Relaxed structures: Hf6FeNi

One point defect at a time was put into Hf6FeNi: Fe vacancy; Hf vacancy (12-fold site); H interstitial. The perfect cell has 32 atoms. Its lattice was held, and the atoms relaxed.

Hf6FeNi (C2/m), relaxed in r2SCAN:
{"group": "C2/m", "cell": {"a": 6.354, "b": 6.354, "c": 8.08, "beta": 113.15}, "sites": [["Fe", "2a", 0, 0, 0], ["Hf", "4i", 0.2493, 0, 0.4988], ["Hf", "8j", 0.1449, 0.2499, 0.7897], ["Ni", "2b", 0, 0.5, 0]]}

Hf6FeNi (C2/m), relaxed in PBEsol:
{"group": "C2/m", "cell": {"a": 6.309, "b": 6.309, "c": 7.969, "beta": 113.32}, "sites": [["Fe", "2a", 0, 0, 0], ["Hf", "4i", 0.2494, 0, 0.499], ["Hf", "8j", 0.1444, 0.2499, 0.789], ["Ni", "2b", 0, 0.5, 0]]}

Hf6FeNi (C2/m), relaxed in r2SCAN+rVV10:
{"group": "C2/m", "cell": {"a": 6.331, "b": 6.331, "c": 8.043, "beta": 113.18}, "sites": [["Fe", "2a", 0, 0, 0], ["Hf", "4i", 0.2493, 0, 0.4988], ["Hf", "8j", 0.1448, 0.2499, 0.7894], ["Ni", "2b", 0, 0.5, 0]]}

A neutral Fe vacancy in Hf6FeNi (C2/m), 32-atom cell, relaxed in r2SCAN:
{"group": "C2/m", "cell": {"a": 12.708, "b": 12.708, "c": 8.08, "beta": 113.15}, "sites": [["Fe", "2b", 0, 0.5, 0], ["Fe", "4e", 0.25, 0.25, 0], ["Hf", "4i", 0.1242, 0, 0.5048], ["Hf", "4i", 0.126, 0.5, 0.4968], ["Hf", "8j", 0.0726, 0.1245, 0.7954], ["Hf", "8j", 0.0732, 0.3743, 0.788], ["Hf", "8j", 0.1255, 0.2482, 0.5032], ["Hf", "8j", 0.1773, 0.124, 0.2111], ["Hf", "8j", 0.1776, 0.3737, 0.2093], ["Ni", "4g", 0, 0.2567, 0], ["Ni", "4i", 0.2445, 0.5, 0.0023]]}

A neutral Fe vacancy in Hf6FeNi (C2/m), 32-atom cell, relaxed in PBEsol:
{"group": "C2/m", "cell": {"a": 12.617, "b": 12.617, "c": 7.969, "beta": 113.32}, "sites": [["Fe", "2b", 0, 0.5, 0], ["Fe", "4e", 0.25, 0.25, 0], ["Hf", "4i", 0.1244, 0, 0.5044], ["Hf", "4i", 0.1257, 0.5, 0.4973], ["Hf", "8j", 0.0726, 0.1247, 0.7942], ["Hf", "8j", 0.073, 0.3745, 0.787], ["Hf", "8j", 0.1254, 0.2485, 0.5025], ["Hf", "8j", 0.1775, 0.1241, 0.2115], ["Hf", "8j", 0.1777, 0.3738, 0.2106], ["Ni", "4g", 0, 0.2551, 0], ["Ni", "4i", 0.2459, 0.5, 0.0021]]}

A neutral Fe vacancy in Hf6FeNi (C2/m), 32-atom cell, relaxed in r2SCAN+rVV10:
{"group": "C2/m", "cell": {"a": 12.662, "b": 12.662, "c": 8.043, "beta": 113.18}, "sites": [["Fe", "2b", 0, 0.5, 0], ["Fe", "4e", 0.25, 0.25, 0], ["Hf", "4i", 0.1242, 0, 0.5052], ["Hf", "4i", 0.126, 0.5, 0.4967], ["Hf", "8j", 0.0723, 0.1242, 0.7958], ["Hf", "8j", 0.0731, 0.3743, 0.7874], ["Hf", "8j", 0.1255, 0.2481, 0.5033], ["Hf", "8j", 0.1771, 0.1237, 0.2113], ["Hf", "8j", 0.1777, 0.3736, 0.2098], ["Ni", "4g", 0, 0.2575, 0], ["Ni", "4i", 0.2439, 0.5, 0.0024]]}

A neutral Hf vacancy (12-fold site) in Hf6FeNi (C2/m), 32-atom cell, relaxed in r2SCAN:
31
Lattice="-2.2464 -2.2464 -7.4289 8.9857 0 0 0 -8.9857 0" pbc="T T T"
Fe 6.718 -6.714 -7.408
Fe 2.271 -2.267 -7.408
Ni 4.534 -4.451 -7.262
Ni -0.052 -9.038 -7.247
Hf 2.271 -8.998 -5.859
Hf 6.708 -8.969 -5.885
Hf -0.013 -6.714 -5.859
Hf 6.761 -4.492 -5.862
Hf 0.017 -2.278 -5.885
Hf 4.494 -2.225 -5.862
Hf 4.505 -6.751 -5.847
Hf 2.235 -4.48 -5.847
Hf 2.247 -6.739 -3.764
Hf 0.055 -8.931 -3.749
Hf 4.434 -8.924 -3.677
Hf 6.742 -6.741 -3.685
Hf 0.062 -4.552 -3.677
Hf 4.443 -4.543 -3.716
Hf 2.245 -2.243 -3.685
Hf 2.236 -8.971 -1.58
Hf 6.739 -8.986 -1.551
Hf 0.014 -6.75 -1.58
Hf 4.478 -6.732 -1.564
Hf 2.254 -4.508 -1.564
Hf 0 -2.247 -1.551
Hf 6.735 -4.506 -1.527
Hf 4.48 -2.25 -1.527
Ni 6.763 -6.777 -0.213
Ni 2.209 -2.222 -0.213
Fe 4.527 -4.459 -0.053
Fe 8.962 -0.024 -0.035

A neutral Hf vacancy (12-fold site) in Hf6FeNi (C2/m), 32-atom cell, relaxed in PBEsol:
31
Lattice="-2.2305 -2.2305 -7.3186 8.9219 0 0 0 -8.9219 0" pbc="T T T"
Fe 6.673 -6.667 -7.275
Fe 2.254 -2.249 -7.275
Ni -0.048 -8.97 -7.18
Ni 4.49 -4.432 -7.194
Hf 2.246 -8.939 -5.773
Hf 6.67 -8.924 -5.754
Hf -0.018 -6.676 -5.773
Hf 4.477 -6.704 -5.776
Hf 6.709 -4.452 -5.763
Hf 2.218 -4.445 -5.776
Hf -0.002 -2.252 -5.754
Hf 4.47 -2.213 -5.763
Hf 0.056 -8.866 -3.677
Hf 2.233 -6.689 -3.697
Hf 4.411 -4.511 -3.659
Hf 4.402 -8.861 -3.633
Hf 6.694 -6.693 -3.644
Hf 0.061 -4.52 -3.633
Hf 2.229 -2.227 -3.644
Hf 6.692 -8.937 -1.552
Hf -0.015 -2.23 -1.552
Hf 2.224 -8.916 -1.539
Hf 0.006 -6.698 -1.539
Hf 4.455 -6.682 -1.538
Hf 2.24 -4.467 -1.538
Hf 6.69 -4.453 -1.543
Hf 4.469 -2.232 -1.543
Ni 6.712 -6.721 -0.146
Fe 4.507 -4.415 -0.085
Ni 2.201 -2.21 -0.146
Fe 8.888 -0.033 -0.068

A neutral Hf vacancy (12-fold site) in Hf6FeNi (C2/m), 32-atom cell, relaxed in r2SCAN+rVV10:
31
Lattice="-2.2383 -2.2383 -7.3942 8.9534 0 0 0 -8.9534 0" pbc="T T T"
Fe 6.695 -6.691 -7.374
Fe 2.263 -2.259 -7.374
Ni -0.048 -9.001 -7.223
Ni 4.515 -4.438 -7.236
Hf 2.263 -8.967 -5.831
Hf 6.686 -8.945 -5.844
Hf -0.013 -6.691 -5.831
Hf 4.491 -6.727 -5.822
Hf 2.226 -4.462 -5.822
Hf 6.737 -4.47 -5.83
Hf 0.009 -2.267 -5.844
Hf 4.483 -2.216 -5.83
Hf 0.055 -8.899 -3.729
Hf 4.418 -8.894 -3.66
Hf 2.24 -6.713 -3.746
Hf 6.718 -6.716 -3.67
Hf 0.059 -4.535 -3.66
Hf 4.43 -4.524 -3.699
Hf 2.237 -2.236 -3.67
Hf 6.715 -8.96 -1.554
Hf 2.229 -8.94 -1.57
Hf 0.013 -6.724 -1.57
Hf 4.462 -6.708 -1.557
Hf 2.246 -4.491 -1.557
Hf -0.006 -2.238 -1.554
Hf 6.712 -4.485 -1.529
Hf 4.469 -2.242 -1.529
Ni 6.738 -6.755 -0.199
Ni 2.199 -2.216 -0.199
Fe 4.51 -4.443 -0.051
Fe 8.93 -0.023 -0.039

A neutral H interstitial in Hf6FeNi (C2/m), 32-atom cell, relaxed in r2SCAN:
33
Lattice="-2.2464 -2.2464 -7.4289 8.9857 0 0 0 -8.9857 0" pbc="T T T"
Fe -2.246 -6.732 -7.428
Ni 4.51 -4.486 -7.423
Hf 2.249 -8.982 -5.867
Hf 6.736 -8.982 -5.876
Hf 0.001 -6.739 -5.864
Hf 4.492 -6.74 -5.867
Hf 2.249 -4.497 -5.876
Hf 6.736 -4.497 -5.85
Hf 0 -2.247 -5.888
Hf 4.492 -2.247 -5.86
Hf -0.001 -8.964 -3.711
Hf 4.495 -8.988 -3.71
Hf 2.244 -6.738 -3.726
Hf 6.742 -6.741 -3.719
Hf 0.002 -4.514 -3.705
Hf 4.492 -4.49 -3.703
H 0 -2.246 -3.714
Hf 2.267 -2.248 -3.724
Hf 6.718 -2.245 -3.717
Hf 2.251 -8.982 -1.579
Hf 6.735 -8.982 -1.552
Hf 0 -6.739 -1.569
Hf 4.494 -6.739 -1.562
Hf 2.251 -4.495 -1.553
Hf 6.735 -4.495 -1.561
Hf 4.493 -2.247 -1.565
Hf 0.001 -2.247 -1.541
Ni 2.24 -6.756 -0.006
Ni 6.746 -6.746 0
Fe 4.493 -4.493 0
Ni 2.228 -2.228 0
Fe 0.008 -0.008 0
Fe 4.486 -0.001 -0.001

A neutral H interstitial in Hf6FeNi (C2/m), 32-atom cell, relaxed in PBEsol:
33
Lattice="-2.2305 -2.2305 -7.3186 8.9219 0 0 0 -8.9219 0" pbc="T T T"
Fe -2.23 -6.681 -7.316
Ni 4.476 -4.457 -7.312
Hf 2.234 -8.918 -5.774
Hf 6.688 -8.918 -5.782
Hf 0.001 -6.691 -5.777
Hf 4.461 -6.691 -5.775
Hf 2.234 -4.464 -5.782
Hf 6.689 -4.464 -5.752
Hf 0 -2.23 -5.805
Hf 4.462 -2.23 -5.771
Hf -0.004 -8.895 -3.658
Hf 4.465 -8.926 -3.657
Hf 2.227 -6.689 -3.67
Hf 6.695 -6.695 -3.661
Hf 0.003 -4.488 -3.651
H -0.001 -2.23 -3.659
Hf 2.258 -2.233 -3.668
Hf 6.664 -2.227 -3.66
Hf 4.458 -4.458 -3.649
Hf 2.233 -8.919 -1.567
Hf 6.687 -8.919 -1.537
Hf 0 -6.692 -1.548
Hf 4.461 -6.692 -1.544
Hf 2.233 -4.465 -1.537
Hf 6.687 -4.464 -1.544
Hf 0 -2.231 -1.514
Hf 4.46 -2.231 -1.542
Ni 2.226 -6.706 -0.007
Ni 6.695 -6.695 0
Fe 4.461 -4.461 0
Ni 2.215 -2.215 0
Fe 0.013 -0.013 0
Fe 4.45 -0.001 -0.003

A neutral H interstitial in Hf6FeNi (C2/m), 32-atom cell, relaxed in r2SCAN+rVV10:
33
Lattice="-2.2383 -2.2383 -7.3942 8.9534 0 0 0 -8.9534 0" pbc="T T T"
Fe -2.238 -6.708 -7.393
Ni 4.493 -4.47 -7.388
Hf 0 -2.239 -5.86
Hf 2.241 -8.95 -5.838
Hf 6.712 -8.95 -5.846
Hf 0.001 -6.715 -5.836
Hf 4.476 -6.716 -5.838
Hf 2.241 -4.481 -5.845
Hf 6.712 -4.481 -5.82
Hf 4.476 -2.239 -5.832
Hf 4.479 -8.955 -3.693
Hf -0.002 -8.931 -3.694
Hf 2.236 -6.714 -3.708
Hf 6.717 -6.717 -3.701
Hf 0.002 -4.498 -3.688
Hf 4.475 -4.474 -3.686
H 0 -2.238 -3.697
Hf 2.26 -2.24 -3.706
Hf 6.693 -2.237 -3.7
Hf 2.242 -8.95 -1.575
Hf 0 -6.714 -1.563
Hf 4.478 -6.714 -1.556
Hf 6.711 -4.479 -1.557
Hf 4.477 -2.239 -1.558
Hf 6.711 -8.95 -1.548
Hf 2.242 -4.479 -1.549
Hf 0.001 -2.239 -1.534
Ni 2.232 -6.731 -0.007
Ni 6.722 -6.722 0
Fe 4.477 -4.477 0
Ni 2.221 -2.221 0
Fe 0.008 -0.008 0
Fe 4.47 -0.001 -0.001
